Relaxed structures: InGaP2

In InGaP2, a fraction x of the In atoms was replaced by Al. Every composition used one cell of 12 atoms with 3 of these sites, and the atoms and the lattice relaxed.

AlIn2Ga3P6 (Cm), relaxed in PBEsol (Quantum ESPRESSO):
{"group": "Cm", "cell": {"a": 13.101, "b": 3.945, "c": 11.187, "beta": 115.27}, "sites": [["Al", "2a", 0.3334, 0, 0.6626], ["Ga", "2a", 0.0014, 0, 0.0005], ["Ga", "2a", 0.1651, 0.5, 0.3381], ["Ga", "2a", 0.4988, 0.5, 0.4995], ["In", "2a", 0.1658, 0.5, 0.8263], ["In", "2a", 0.336, 0, 0.1722], ["P", "2a", 0.0081, 0.5, 0.1248], ["P", "2a", 0.1619, 0, 0.96], ["P", "2a", 0.163, 0, 0.4595], ["P", "2a", 0.3317, 0.5, 0.3063], ["P", "2a", 0.343, 0.5, 0.7882], ["P", "2a", 0.4916, 0, 0.6121]]}

Al2InGa3P6 (Cm), relaxed in PBEsol (Quantum ESPRESSO):
{"group": "Cm", "cell": {"a": 12.936, "b": 3.9, "c": 11.048, "beta": 115.22}, "sites": [["Al", "2a", 0.1654, 0.5, 0.8274], ["Al", "2a", 0.1656, 0.5, 0.3375], ["Ga", "2a", 0.0002, 0, 0.9949], ["Ga", "2a", 0.002, 0, 0.5063], ["Ga", "2a", 0.3342, 0, 0.6665], ["In", "2a", 0.333, 0, 0.1679], ["P", "2a", 0.0018, 0.5, 0.8725], ["P", "2a", 0.0064, 0.5, 0.3887], ["P", "2a", 0.1559, 0, 0.2105], ["P", "2a", 0.1685, 0, 0.7081], ["P", "2a", 0.3324, 0.5, 0.0268], ["P", "2a", 0.3345, 0.5, 0.5429]]}
